Relaxed structures: Sn3Ge7Si6

One point defect at a time was put into Sn3Ge7Si6: Ge-on-Si antisite (site 6 of 6); Si-on-Ge antisite (site 1 of 7). The perfect cell has 48 atoms. Its lattice was held, and the atoms relaxed.

Sn3Ge7Si6 (Cm), relaxed in r2SCAN:
{"group": "Cm", "cell": {"a": 7.051, "b": 4.07, "c": 26.731, "beta": 95.08}, "sites": [["Ge", "2a", 0.0585, 0, 0.1752], ["Ge", "2a", 0.0669, 0.5, 0.7009], ["Ge", "2a", 0.0977, 0.5, 0.7935], ["Ge", "2a", 0.2236, 0, 0.671], ["Ge", "2a", 0.3126, 0, 0.9378], ["Ge", "2a", 0.3435, 0, 0.0304], ["Ge", "2a", 0.3444, 0.5, 0.5332], ["Si", "2a", 0.0885, 0, 0.2653], ["Si", "2a", 0.1862, 0.5, 0.0586], ["Si", "2a", 0.2157, 0.5, 0.1468], ["Si", "2a", 0.4404, 0.5, 0.8215], ["Si", "2a", 0.4662, 0, 0.3985], ["Si", "2a", 0.4699, 0.5, 0.9098], ["Sn", "2a", 0.1905, 0, 0.5716], ["Sn", "2a", 0.3116, 0.5, 0.4345], ["Sn", "2a", 0.4338, 0, 0.3013]]}

Sn3Ge7Si6 (Cm), relaxed in PBEsol:
{"group": "Cm", "cell": {"a": 7.039, "b": 4.064, "c": 26.67, "beta": 95.04}, "sites": [["Ge", "2a", 0.1556, 0, 0.467], ["Ge", "2a", 0.1564, 0.5, 0.9693], ["Ge", "2a", 0.1874, 0.5, 0.0621], ["Ge", "2a", 0.2761, 0.5, 0.3285], ["Ge", "2a", 0.402, 0, 0.206], ["Ge", "2a", 0.4329, 0, 0.2988], ["Ge", "2a", 0.4418, 0.5, 0.8254], ["Si", "2a", 0.03, 0, 0.0899], ["Si", "2a", 0.034, 0.5, 0.6019], ["Si", "2a", 0.0594, 0, 0.1783], ["Si", "2a", 0.2844, 0, 0.8533], ["Si", "2a", 0.3139, 0, 0.9416], ["Si", "2a", 0.4118, 0.5, 0.7351], ["Sn", "2a", 0.0664, 0.5, 0.6991], ["Sn", "2a", 0.1886, 0, 0.5656], ["Sn", "2a", 0.3093, 0.5, 0.4279]]}

A neutral Ge-on-Si antisite (site 6 of 6) in Sn3Ge7Si6 (Cm), 48-atom cell, relaxed in r2SCAN:
48
Lattice="6.1057 3.5247 -0.0012 -0.0003 7.05 0.0012 -2.0431 1.1796 26.6265" pbc="T T T"
Ge 0.004 4.698 1.67
Ge 4.07 4.705 1.669
Ge 2.03 8.223 1.67
Si 2.037 3.524 2.413
Si -0.003 7.049 2.414
Si 4.07 7.053 2.413
Si 2.036 3.524 4.762
Si -0.003 7.049 4.763
Si 4.069 7.053 4.762
Ge -0.001 2.351 5.503
Ge 2.034 5.875 5.503
Ge 4.069 9.4 5.509
Ge -0.002 2.351 7.967
Ge 2.033 5.876 7.967
Ge 4.068 9.401 7.971
Ge -0.002 4.701 8.763
Ge 4.068 4.702 8.762
Ge 2.032 8.226 8.763
Sn -0.003 4.702 11.407
Sn 4.068 4.702 11.406
Sn 2.031 8.226 11.407
Ge 2.032 3.527 12.424
Ge -0.004 7.052 12.428
Ge 4.067 7.052 12.427
Sn 2.03 3.528 15.049
Sn -0.005 7.053 15.054
Sn 4.065 7.053 15.053
Si -0.004 2.353 16.008
Si 2.03 5.876 16.008
Si 4.064 9.403 16.008
Sn -0.004 2.355 18.595
Sn 2.029 5.876 18.595
Sn 4.062 9.404 18.595
Si 4.067 4.705 19.55
Si -0.009 4.705 19.551
Si 2.029 8.225 19.551
Ge -0.01 4.706 21.95
Ge 4.066 4.705 21.948
Ge 2.028 8.226 21.95
Si 2.028 3.529 22.678
Si -0.007 7.054 22.714
Si 4.063 7.054 22.713
Ge 2.028 3.529 25.068
Si -0.008 7.054 25.067
Si 4.063 7.054 25.066
Ge -0.04 2.336 25.832
Ge 2.027 5.916 25.832
Ge 4.094 9.386 25.832

A neutral Ge-on-Si antisite (site 6 of 6) in Sn3Ge7Si6 (Cm), 48-atom cell, relaxed in PBEsol:
48
Lattice="6.0962 3.5198 0.0001 0.0001 7.0394 -0.0001 -2.0313 1.1728 26.5668" pbc="T T T"
Ge 0.005 4.69 1.663
Ge 4.064 4.698 1.663
Ge 2.028 8.21 1.663
Si 2.034 3.518 2.399
Si -0.002 7.038 2.399
Si 4.064 7.042 2.4
Si 2.034 3.518 4.745
Si -0.002 7.038 4.745
Si 4.064 7.042 4.745
Ge 0 2.346 5.478
Ge 2.032 5.866 5.478
Ge 4.064 9.386 5.484
Ge 0 2.347 7.941
Ge 2.032 5.866 7.941
Ge 4.064 9.386 7.946
Ge 0 4.693 8.731
Ge 4.064 4.694 8.731
Ge 2.031 8.212 8.731
Sn 0 4.693 11.367
Sn 4.066 4.694 11.367
Sn 2.032 8.211 11.367
Ge 2.033 3.519 12.401
Ge 0 7.039 12.405
Ge 4.065 7.04 12.405
Sn 2.033 3.519 15.018
Sn 0 7.039 15.024
Sn 4.065 7.039 15.024
Si 0.002 2.347 15.983
Si 2.033 5.864 15.983
Si 4.063 9.387 15.984
Sn 0.004 2.347 18.562
Sn 2.033 5.863 18.562
Sn 4.063 9.387 18.563
Si -0.002 4.694 19.519
Si 4.069 4.695 19.519
Si 2.033 8.208 19.519
Ge -0.002 4.694 21.916
Ge 4.068 4.694 21.916
Ge 2.033 8.209 21.916
Si 2.033 3.519 22.631
Si 0.001 7.039 22.668
Si 4.065 7.039 22.668
Ge 2.033 3.519 25.02
Si 0.001 7.039 25.018
Si 4.065 7.039 25.018
Ge -0.032 2.327 25.768
Ge 2.033 5.904 25.768
Ge 4.098 9.367 25.768

A neutral Si-on-Ge antisite (site 1 of 7) in Sn3Ge7Si6 (Cm), 48-atom cell, relaxed in r2SCAN:
48
Lattice="6.1057 3.5247 -0.0012 -0.0003 7.05 0.0012 -2.0431 1.1796 26.6265" pbc="T T T"
Si -0.001 4.7 1.653
Ge 4.07 4.7 1.655
Ge 2.034 8.225 1.656
Si 2.005 3.542 2.389
Si -0.001 7.016 2.39
Si 4.1 7.067 2.389
Si 2.029 3.528 4.742
Si -0.001 7.045 4.744
Si 4.074 7.053 4.742
Ge -0.001 2.348 5.489
Ge 2.036 5.877 5.489
Ge 4.067 9.402 5.49
Ge -0.002 2.349 7.956
Ge 2.035 5.877 7.956
Ge 4.066 9.402 7.956
Ge -0.002 4.701 8.751
Ge 4.068 4.701 8.757
Ge 2.033 8.226 8.758
Sn -0.003 4.702 11.4
Sn 4.067 4.702 11.404
Sn 2.032 8.227 11.405
Ge 2.031 3.527 12.427
Ge -0.004 7.051 12.428
Ge 4.068 7.053 12.427
Sn 2.03 3.528 15.057
Sn -0.006 7.052 15.058
Sn 4.066 7.053 15.057
Si -0.005 2.352 16.016
Si 2.03 5.878 16.016
Si 4.065 9.403 16.019
Sn -0.006 2.353 18.607
Sn 2.029 5.878 18.607
Sn 4.064 9.403 18.611
Si -0.005 4.703 19.568
Si 4.064 4.705 19.567
Si 2.028 8.228 19.568
Ge -0.005 4.703 21.969
Ge 4.063 4.706 21.968
Ge 2.026 8.228 21.969
Si 2.031 3.527 22.726
Si -0.01 7.052 22.727
Si 4.063 7.057 22.726
Si 2.031 3.527 25.076
Si -0.011 7.053 25.077
Si 4.063 7.058 25.076
Ge -0.008 2.354 25.817
Ge 2.027 5.879 25.817
Ge 4.062 9.404 25.854

A neutral Si-on-Ge antisite (site 1 of 7) in Sn3Ge7Si6 (Cm), 48-atom cell, relaxed in PBEsol:
48
Lattice="6.0962 3.5198 0.0001 0.0001 7.0394 -0.0001 -2.0313 1.1728 26.5668" pbc="T T T"
Si 0 4.693 1.648
Ge 4.064 4.693 1.649
Ge 2.032 8.213 1.649
Si 2.001 3.538 2.374
Si 0 7.004 2.374
Si 4.095 7.057 2.374
Si 2.027 3.522 4.724
Si 0 7.034 4.724
Si 4.069 7.042 4.724
Ge 0 2.343 5.463
Ge 2.035 5.868 5.463
Ge 4.062 9.387 5.464
Ge 0 2.344 7.93
Ge 2.035 5.868 7.93
Ge 4.062 9.387 7.93
Ge 0 4.693 8.717
Ge 4.064 4.693 8.725
Ge 2.032 8.213 8.725
Sn 0.001 4.692 11.359
Sn 4.065 4.693 11.365
Sn 2.033 8.212 11.365
Ge 2.032 3.52 12.404
Ge 0 7.037 12.404
Ge 4.066 7.04 12.404
Sn 2.033 3.519 15.027
Sn 0 7.038 15.027
Sn 4.065 7.04 15.027
Si 0.001 2.346 15.992
Si 2.033 5.866 15.992
Si 4.064 9.386 15.995
Sn 0.001 2.346 18.575
Sn 2.033 5.866 18.575
Sn 4.065 9.385 18.579
Si 0.002 4.692 19.536
Si 4.065 4.694 19.537
Si 2.032 8.211 19.537
Ge 0.003 4.691 21.936
Ge 4.065 4.695 21.936
Ge 2.031 8.211 21.936
Si 2.036 3.518 22.681
Si -0.002 7.037 22.681
Si 4.065 7.043 22.681
Si 2.036 3.517 25.029
Si -0.003 7.037 25.029
Si 4.065 7.043 25.029
Ge 0.001 2.346 25.753
Ge 2.033 5.866 25.753
Ge 4.065 9.386 25.793
